Cubic Li3AgF4 from first principles

Li3AgF4 was built from TlCl (Pm-3m) by replacing Cl by F, then replacing Tl by Ag, then replacing 75% of the Ag by Li in an ordered pattern.

Structure relaxed by PBEsol in the program Quantum ESPRESSO. Also run on that structure: r2SCAN+rVV10 (VASP). Relaxed separately: the machine-learned potential SevenNet-0 and PBE (VASP).

Computing times, on virtual CPUs of a shared server
Method | k-points | One run
PBEsol (Quantum ESPRESSO) | 9×9×9 | 79 s on 2 CPUs
PBE (VASP) | 9×9×9 | not given
r2SCAN+rVV10 (VASP) | 9×9×9 | not given
SevenNet-0 | n/a | under 1 s on 1 CPU
One run is the wall time to compute the 8-atom cell from scratch, at fixed geometry with those k-points, plus any analysis of its bands, orbitals and charges, which differs between methods.

A machine-learned potential finds that this structure, once disturbed, distorts and gains at least 284 meV per atom.

data_Li3AgF4
_symmetry_space_group_name_H-M 'Im-3m'
_symmetry_Int_Tables_number 229
_cell_length_a 5.473
_cell_length_b 5.473
_cell_length_c 5.473
_cell_angle_alpha 90
_cell_angle_beta 90
_cell_angle_gamma 90
loop_
_atom_site_label
_atom_site_fract_x
_atom_site_fract_y
_atom_site_fract_z
F1 0.25 0.25 0.25
Li1 0 0 0.5
Ag1 0 0 0

At 0 K, PBEsol in the program VASP finds it unstable against strain.

Property | Method and value
Band gap (eV) | PBEsol gives 1.78, r2SCAN+rVV10 gives 2.43, PBE gives 1.83
Volume per atom (Å³) | PBEsol gives 10.25, SevenNet-0 gives 10.84, PBE gives 10.80
Harmonic-mean electron mass (m_e) | PBEsol gives 0.530

In PBEsol the gap is indirect; the valence edge is mainly Ag d and F p; the conduction edge is mainly Ag s and F s.